Relaxed structures: In3GaP4

In In3GaP4, one Ga atom in 4 was replaced by B, Ge or Pb. All runs used one cell of 32 atoms, in which the atoms and the lattice relaxed.

In3GaP4 (P-4m2), relaxed in r2SCAN+SOC:
{"group": "P-4m2", "cell": {"a": 4.088, "c": 11.628}, "sites": [["Ga", "1b", 0.5, 0.5, 0], ["In", "1c", 0.5, 0.5, 0.5], ["In", "2e", 0, 0, 0.2407], ["P", "2g", 0, 0.5, 0.1101], ["P", "2g", 0, 0.5, 0.6297]]}

In3GaP4 (P-4m2), relaxed in HSE06:
{"group": "P-4m2", "cell": {"a": 4.088, "c": 11.636}, "sites": [["Ga", "1b", 0.5, 0.5, 0], ["In", "1c", 0.5, 0.5, 0.5], ["In", "2e", 0, 0, 0.2411], ["P", "2g", 0, 0.5, 0.1108], ["P", "2g", 0, 0.5, 0.6295]]}

B substituting for Ga in In3GaP4 (P-4m2), 1 in 4, relaxed in r2SCAN:
{"group": "I-4m2", "cell": {"a": 8.091, "c": 23.101}, "sites": [["B", "2a", 0, 0, 0], ["Ga", "2b", 0, 0, 0.5], ["Ga", "4f", 0, 0.5, 0.0018], ["In", "2c", 0, 0.5, 0.25], ["In", "2d", 0, 0.5, 0.75], ["In", "4e", 0, 0, 0.2554], ["In", "16j", 0.2421, 0.2425, 0.8819], ["P", "8i", 0, 0.2205, 0.9521], ["P", "8i", 0, 0.2459, 0.1871], ["P", "8i", 0, 0.2498, 0.4443], ["P", "8i", 0, 0.2569, 0.6809]]}

B substituting for Ga in In3GaP4 (P-4m2), 1 in 4, relaxed in PBEsol:
{"group": "I-4m2", "cell": {"a": 8.059, "c": 22.956}, "sites": [["B", "2a", 0, 0, 0], ["Ga", "2b", 0, 0, 0.5], ["Ga", "4f", 0, 0.5, 0.0018], ["In", "2c", 0, 0.5, 0.25], ["In", "2d", 0, 0.5, 0.75], ["In", "4e", 0, 0, 0.256], ["In", "16j", 0.2414, 0.242, 0.8821], ["P", "8i", 0, 0.2195, 0.9526], ["P", "8i", 0, 0.2454, 0.1873], ["P", "8i", 0, 0.2497, 0.4442], ["P", "8i", 0, 0.2575, 0.6806]]}

B substituting for Ga in In3GaP4 (P-4m2), 1 in 4, relaxed in r2SCAN+SOC:
{"group": "I-4m2", "cell": {"a": 8.089, "c": 23.093}, "sites": [["B", "2a", 0, 0, 0], ["Ga", "2b", 0, 0, 0.5], ["Ga", "4f", 0, 0.5, 0.0018], ["In", "2c", 0, 0.5, 0.25], ["In", "2d", 0, 0.5, 0.75], ["In", "4e", 0, 0, 0.2554], ["In", "16j", 0.2421, 0.2425, 0.8819], ["P", "8i", 0, 0.2205, 0.9521], ["P", "8i", 0, 0.2459, 0.1871], ["P", "8i", 0, 0.2498, 0.4443], ["P", "8i", 0, 0.2569, 0.681]]}

B substituting for Ga in In3GaP4 (P-4m2), 1 in 4, relaxed in HSE06:
{"group": "I-4m2", "cell": {"a": 8.084, "c": 23.1}, "sites": [["B", "2a", 0, 0, 0], ["Ga", "2b", 0, 0, 0.5], ["Ga", "4f", 0, 0.5, 0.0019], ["In", "2c", 0, 0.5, 0.25], ["In", "2d", 0, 0.5, 0.75], ["In", "4e", 0, 0, 0.2555], ["In", "16j", 0.2419, 0.2423, 0.8818], ["P", "8i", 0, 0.2199, 0.952], ["P", "8i", 0, 0.2458, 0.1872], ["P", "8i", 0, 0.2499, 0.444], ["P", "8i", 0, 0.2571, 0.6809]]}

Ge substituting for Ga in In3GaP4 (P-4m2), 1 in 4, relaxed in r2SCAN:
{"group": "I-4m2", "cell": {"a": 8.226, "c": 23.15}, "sites": [["Ga", "2b", 0, 0, 0.5], ["Ga", "4f", 0, 0.5, 0.5001], ["Ge", "2a", 0, 0, 0], ["In", "2c", 0, 0.5, 0.25], ["In", "2d", 0, 0.5, 0.75], ["In", "4e", 0, 0, 0.25], ["In", "16j", 0.2491, 0.2499, 0.3797], ["P", "8i", 0, 0.2499, 0.185], ["P", "8i", 0, 0.2499, 0.4451], ["P", "8i", 0, 0.2501, 0.6852], ["P", "8i", 0, 0.2532, 0.9451]]}

Ge substituting for Ga in In3GaP4 (P-4m2), 1 in 4, relaxed in PBEsol:
{"group": "I-4m2", "cell": {"a": 8.194, "c": 23.027}, "sites": [["Ga", "2b", 0, 0, 0.5], ["Ga", "4f", 0, 0.5, 0], ["Ge", "2a", 0, 0, 0], ["In", "2c", 0, 0.5, 0.25], ["In", "2d", 0, 0.5, 0.75], ["In", "4e", 0, 0, 0.2501], ["In", "16j", 0.2492, 0.2502, 0.3797], ["P", "8i", 0, 0.2498, 0.1851], ["P", "8i", 0, 0.2499, 0.4451], ["P", "8i", 0, 0.2503, 0.6851], ["P", "8i", 0, 0.2529, 0.945]]}

Ge substituting for Ga in In3GaP4 (P-4m2), 1 in 4, relaxed in r2SCAN+SOC:
{"group": "I-4m2", "cell": {"a": 8.224, "c": 23.138}, "sites": [["Ga", "2b", 0, 0, 0.5], ["Ga", "4f", 0, 0.5, 0.5001], ["Ge", "2a", 0, 0, 0], ["In", "2c", 0, 0.5, 0.25], ["In", "2d", 0, 0.5, 0.75], ["In", "4e", 0, 0, 0.2499], ["In", "16j", 0.2491, 0.2499, 0.3797], ["P", "8i", 0, 0.2499, 0.185], ["P", "8i", 0, 0.25, 0.4451], ["P", "8i", 0, 0.25, 0.6852], ["P", "8i", 0, 0.2533, 0.945]]}

Pb substituting for Ga in In3GaP4 (P-4m2), 1 in 4, relaxed in r2SCAN:
{"group": "I-4m2", "cell": {"a": 8.281, "c": 23.34}, "sites": [["Ga", "2b", 0, 0, 0.5], ["Ga", "4f", 0, 0.5, 0.5004], ["In", "2c", 0, 0.5, 0.25], ["In", "2d", 0, 0.5, 0.75], ["In", "4e", 0, 0, 0.2456], ["In", "16j", 0.2439, 0.2444, 0.3777], ["P", "8i", 0, 0.2444, 0.6886], ["P", "8i", 0, 0.2494, 0.4453], ["P", "8i", 0, 0.2533, 0.1836], ["P", "8i", 0, 0.2751, 0.9379], ["Pb", "2a", 0, 0, 0]]}

Pb substituting for Ga in In3GaP4 (P-4m2), 1 in 4, relaxed in PBEsol:
{"group": "I-4m2", "cell": {"a": 8.245, "c": 23.22}, "sites": [["Ga", "2b", 0, 0, 0.5], ["Ga", "4f", 0, 0.5, 0.5001], ["In", "2c", 0, 0.5, 0.25], ["In", "2d", 0, 0.5, 0.75], ["In", "4e", 0, 0, 0.2456], ["In", "16j", 0.2439, 0.2446, 0.3777], ["P", "8i", 0, 0.2445, 0.6886], ["P", "8i", 0, 0.2494, 0.4452], ["P", "8i", 0, 0.2533, 0.1836], ["P", "8i", 0, 0.2745, 0.938], ["Pb", "2a", 0, 0, 0]]}

Pb substituting for Ga in In3GaP4 (P-4m2), 1 in 4, relaxed in r2SCAN+SOC:
{"group": "I-4m2", "cell": {"a": 8.277, "c": 23.328}, "sites": [["Ga", "2b", 0, 0, 0.5], ["Ga", "4f", 0, 0.5, 0.5004], ["In", "2c", 0, 0.5, 0.25], ["In", "2d", 0, 0.5, 0.75], ["In", "4e", 0, 0, 0.2456], ["In", "16j", 0.244, 0.2444, 0.3778], ["P", "8i", 0, 0.2444, 0.6886], ["P", "8i", 0, 0.2494, 0.4452], ["P", "8i", 0, 0.2532, 0.1836], ["P", "8i", 0, 0.275, 0.9381], ["Pb", "2a", 0, 0, 0]]}
